Relaxed structures: Hf2ZrTi5N8

The amount of C in Hf2ZrTi5N8 was varied, by putting it in place of one N atom (site 2 of 8) in cells of 48 and 16 atoms. In each cell the atoms and the lattice relaxed.

Hf2ZrTi5N8 (R3m), relaxed in HSE06:
{"group": "R3m", "cell": {"a": 3.067, "c": 60.121}, "sites": [["Hf", "3a", 0, 0, 0.4972], ["Hf", "3a", 0, 0, 0.8756], ["N", "3a", 0, 0, 0.0623], ["N", "3a", 0, 0, 0.1864], ["N", "3a", 0, 0, 0.3166], ["N", "3a", 0, 0, 0.4353], ["N", "3a", 0, 0, 0.5644], ["N", "3a", 0, 0, 0.6894], ["N", "3a", 0, 0, 0.8084], ["N", "3a", 0, 0, 0.9373], ["Ti", "3a", 0, 0, 0.0029], ["Ti", "3a", 0, 0, 0.1217], ["Ti", "3a", 0, 0, 0.2512], ["Ti", "3a", 0, 0, 0.3756], ["Ti", "3a", 0, 0, 0.749], ["Zr", "3a", 0, 0, 0.6268]]}

Hf2ZrTi5N8 (R3m), relaxed in HISS:
{"group": "R3m", "cell": {"a": 3.058, "c": 59.955}, "sites": [["Hf", "3a", 0, 0, 0.4972], ["Hf", "3a", 0, 0, 0.8756], ["N", "3a", 0, 0, 0.0624], ["N", "3a", 0, 0, 0.1863], ["N", "3a", 0, 0, 0.3166], ["N", "3a", 0, 0, 0.4352], ["N", "3a", 0, 0, 0.5644], ["N", "3a", 0, 0, 0.6894], ["N", "3a", 0, 0, 0.8084], ["N", "3a", 0, 0, 0.9373], ["Ti", "3a", 0, 0, 0.0029], ["Ti", "3a", 0, 0, 0.1217], ["Ti", "3a", 0, 0, 0.2512], ["Ti", "3a", 0, 0, 0.3756], ["Ti", "3a", 0, 0, 0.749], ["Zr", "3a", 0, 0, 0.6269]]}

C substituting for N (site 2 of 8) in Hf2ZrTi5N8 (R3m), 4.17% C, relaxed in r2SCAN:
48
Lattice="-4.6279 -2.6719 -0.0002 0.0015 -5.3464 -0.0001 1.5433 0.891 20.1377" pbc="T T T"
Ti 0.002 0.001 0.124
Ti -3.085 -5.346 0.167
Ti -1.543 -2.673 0.167
N -1.539 -4.455 1.352
N -3.088 -1.783 1.353
N 0.002 -1.78 1.352
Ti 0.003 -3.599 2.568
Ti -3.114 -3.545 2.568
Ti -1.512 -0.873 2.566
N -3.085 -5.345 3.77
N -1.542 -2.673 3.77
C 0 0 3.77
Ti -1.513 -4.472 4.972
Ti -3.114 -1.798 4.974
Ti 0 -1.748 4.972
N -3.085 -3.564 6.187
N 0 -3.565 6.187
N -1.542 -0.89 6.187
Ti -3.084 -5.346 7.363
Ti -1.542 -2.672 7.363
Ti -0.001 -0.001 7.408
N -1.546 -4.453 8.597
N -3.081 -1.779 8.595
N 0 -1.786 8.597
Hf -3.082 -3.564 9.91
Hf 0.002 -3.562 9.91
Hf -1.546 -0.892 9.911
N -3.084 -5.346 11.267
N -1.543 -2.672 11.267
N 0 0 11.263
Hf -1.543 -4.454 12.621
Hf -3.084 -1.781 12.623
Hf 0.001 -1.784 12.621
N -3.084 -3.563 13.933
N 0.002 -3.564 13.933
N -1.542 -0.891 13.933
Ti -3.084 -5.345 15.16
Ti -1.542 -2.673 15.16
Ti 0.002 0.001 15.154
N -1.541 -4.454 16.337
N -3.085 -1.781 16.342
N 0.001 -1.782 16.337
Zr -3.085 -3.565 17.722
Zr 0 -3.563 17.722
Zr -1.538 -0.888 17.72
N -3.083 -5.343 19.105
N -1.539 -2.673 19.105
N -0.001 -0.001 19.108

C substituting for N (site 2 of 8) in Hf2ZrTi5N8 (R3m), 4.17% C, relaxed in PBEsol:
48
Lattice="-4.596 -2.6535 -0.0007 0.0016 -5.3097 -0.0003 1.5341 0.8857 20.0125" pbc="T T T"
Ti 0.001 0 0.138
Ti -3.064 -5.309 0.166
Ti -1.532 -2.655 0.167
N -1.529 -4.425 1.347
N -3.066 -1.77 1.347
N 0.001 -1.768 1.347
Ti 0.003 -3.563 2.549
Ti -3.083 -3.526 2.548
Ti -1.511 -0.872 2.547
N -3.063 -5.308 3.744
N -1.531 -2.654 3.744
C 0 0 3.744
Ti -1.51 -4.436 4.938
Ti -3.083 -1.78 4.939
Ti 0 -1.746 4.938
N -3.064 -3.538 6.14
N 0.001 -3.54 6.14
N -1.53 -0.883 6.14
Ti -3.062 -5.309 7.314
Ti -1.531 -2.654 7.314
Ti 0 0 7.344
N -1.533 -4.423 8.525
N -3.061 -1.767 8.523
N 0.001 -1.772 8.525
Hf -3.061 -3.539 9.845
Hf 0.003 -3.538 9.845
Hf -1.533 -0.885 9.846
N -3.062 -5.309 11.194
N -1.531 -2.654 11.195
N 0.001 0.001 11.192
Hf -1.531 -4.423 12.543
Hf -3.062 -1.768 12.544
Hf 0.002 -1.77 12.543
N -3.062 -3.538 13.861
N 0.003 -3.539 13.862
N -1.531 -0.884 13.862
Ti -3.061 -5.308 15.069
Ti -1.53 -2.654 15.069
Ti 0.002 0.001 15.066
N -1.529 -4.423 16.239
N -3.062 -1.768 16.243
N 0.002 -1.769 16.24
Zr -3.062 -3.539 17.616
Zr 0.002 -3.538 17.617
Zr -1.528 -0.882 17.616
N -3.06 -5.306 18.993
N -1.528 -2.654 18.994
N 0 0 18.996

C substituting for N (site 2 of 8) in Hf2ZrTi5N8 (R3m), 4.17% C, relaxed in HSE06:
48
Lattice="-4.6026 -2.6573 0.0011 0.0012 -5.3168 0.0006 1.5305 0.8836 20.0705" pbc="T T T"
Ti 0.006 0.004 0.092
Ti -3.067 -5.318 0.174
Ti -1.536 -2.657 0.173
N -1.529 -4.43 1.349
N 0.003 -1.769 1.348
N -3.073 -1.774 1.35
Ti 0.003 -3.601 2.564
Ti -3.116 -3.514 2.564
Ti -1.488 -0.859 2.559
N -3.069 -5.315 3.754
N -1.534 -2.66 3.753
C -0.001 0 3.754
Ti -1.488 -4.459 4.945
Ti -0.002 -1.718 4.944
Ti -3.115 -1.798 4.95
N -3.07 -3.546 6.158
N -0.002 -3.545 6.157
N -1.535 -0.887 6.155
Ti -3.069 -5.319 7.327
Ti -1.537 -2.658 7.326
Ti -0.006 -0.004 7.407
N -1.542 -4.43 8.543
N -3.065 -1.769 8.539
N -0.004 -1.78 8.542
Hf -3.066 -3.547 9.869
Hf -0.001 -3.541 9.868
Hf -1.543 -0.891 9.872
N -3.07 -5.319 11.234
N -1.538 -2.659 11.234
N -0.002 -0.001 11.224
Hf -1.539 -4.429 12.585
Hf -3.07 -1.773 12.59
Hf -0.001 -1.777 12.584
N -3.07 -3.545 13.912
N -0.001 -3.546 13.912
N -1.537 -0.887 13.912
Ti -3.074 -5.313 15.12
Ti -1.534 -2.665 15.12
Ti 0.002 0.001 15.107
N -1.536 -4.43 16.284
N -3.072 -1.773 16.295
N -0.001 -1.774 16.283
Zr -3.072 -3.55 17.676
Zr -0.007 -3.545 17.675
Zr -1.53 -0.883 17.666
N -3.068 -5.315 19.056
N -1.533 -2.659 19.056
N -0.006 -0.004 19.061

C substituting for N (site 2 of 8) in Hf2ZrTi5N8 (R3m), 4.17% C, relaxed in HISS (doubtful: the cells may differ in a second way, such as a distortion that only some of them made, so their differences needn't come from the stated change):
48
Lattice="-4.5917 -2.651 0.0046 0.0004 -5.3027 0.0023 1.5155 0.875 20.0279" pbc="T T T"
Ti -4.577 -2.643 0.074
Ti -3.051 -5.326 0.174
Ti -1.545 -2.631 0.171
N -1.527 -4.419 1.342
N 0.002 -1.764 1.34
N -3.066 -1.77 1.355
Ti 0.004 -3.615 2.569
Ti -3.129 -3.492 2.571
Ti -1.476 -0.852 2.571
N -1.534 -2.656 3.748
C -0.003 -0.002 3.747
N -3.067 -5.303 3.75
Ti -1.474 -4.462 4.924
Ti -3.13 -1.807 4.942
Ti -0.009 -1.697 4.922
N -1.536 -0.887 6.144
N -3.068 -3.541 6.155
N -0.009 -3.538 6.153
Ti -3.062 -5.305 7.319
Ti -1.533 -2.651 7.316
Ti -0.022 -0.012 7.419
N -1.55 -4.424 8.522
N -3.056 -1.765 8.518
N -0.014 -1.781 8.519
Hf -3.065 -3.544 9.84
Hf -0.009 -3.534 9.837
Hf -1.544 -0.892 9.858
N -3.068 -5.31 11.22
N -1.54 -2.654 11.217
N -0.011 -0.006 11.205
Hf -1.542 -4.409 12.565
Hf -3.079 -1.778 12.569
Hf 0.003 -1.783 12.563
N -3.068 -3.541 13.882
N -0.008 -3.538 13.88
N -1.54 -0.889 13.88
Ti -3.114 -5.282 15.086
Ti -1.539 -2.707 15.084
Ti 0.031 0.018 15.061
N -1.542 -4.413 16.25
N -0.001 -1.78 16.247
N -3.077 -1.777 16.262
Zr -1.53 -0.883 17.593
Zr -3.077 -3.542 17.669
Zr -0.014 -3.545 17.667
N -3.058 -5.31 19.025
N -1.535 -2.645 19.023
N -0.032 -0.018 19.03

C substituting for N (site 2 of 8) in Hf2ZrTi5N8 (R3m), 12.5% C, relaxed in r2SCAN:
16
Lattice="1.5453 2.6765 0 -1.5453 2.6765 0 0 -1.7844 20.188" pbc="T T T"
Ti 0 0 0.129
N 0 3.569 1.315
Ti 0 1.784 2.574
C 0 0 3.78
Ti 0 3.569 4.982
N 0 1.784 6.244
Ti 0 0 7.421
N 0 3.569 8.636
Hf 0 1.784 9.948
N 0 0 11.304
Hf 0 3.569 12.664
N 0 1.784 13.968
Ti 0 0 15.186
N 0 3.569 16.37
Zr 0 1.784 17.752
N 0 0 19.135

C substituting for N (site 2 of 8) in Hf2ZrTi5N8 (R3m), 12.5% C, relaxed in PBEsol:
16
Lattice="1.5348 2.6583 0 -1.5348 2.6583 0 0 -1.7722 20.0563" pbc="T T T"
Ti 0 0 0.133
N 0 3.544 1.314
Ti 0 1.772 2.552
C 0 0 3.752
Ti 0 3.544 4.951
N 0 1.772 6.191
Ti 0 0 7.364
N 0 3.544 8.561
Hf 0 1.772 9.88
N 0 0 11.229
Hf 0 3.544 12.581
N 0 1.772 13.893
Ti 0 0 15.093
N 0 3.544 16.266
Zr 0 1.772 17.642
N 0 0 19.019

C substituting for N (site 2 of 8) in Hf2ZrTi5N8 (R3m), 12.5% C, relaxed in HSE06:
16
Lattice="1.5363 2.661 0 -1.5363 2.661 0 0 -1.774 20.1273" pbc="T T T"
Ti 0 0 0.127
N 0 3.548 1.315
Ti 0 1.774 2.568
C 0 0 3.763
Ti 0 3.548 4.959
N 0 1.774 6.212
Ti 0 0 7.392
N 0 3.548 8.581
Hf 0 1.774 9.909
N 0 0 11.269
Hf 0 3.548 12.629
N 0 1.774 13.948
Ti 0 0 15.151
N 0 3.548 16.329
Zr 0 1.774 17.709
N 0 0 19.094

C substituting for N (site 2 of 8) in Hf2ZrTi5N8 (R3m), 12.5% C, relaxed in HISS:
16
Lattice="1.5314 2.6525 0 -1.5314 2.6525 0 0 -1.7683 20.0793" pbc="T T T"
Ti 0 0 0.126
N 0 3.537 1.312
Ti 0 1.768 2.567
C 0 0 3.755
Ti 0 3.537 4.944
N 0 1.768 6.198
Ti 0 0 7.376
N 0 3.537 8.557
Hf 0 1.768 9.884
N 0 0 11.242
Hf 0 3.537 12.599
N 0 1.768 13.915
Ti 0 0 15.112
N 0 3.537 16.287
Zr 0 1.768 17.668
N 0 0 19.055
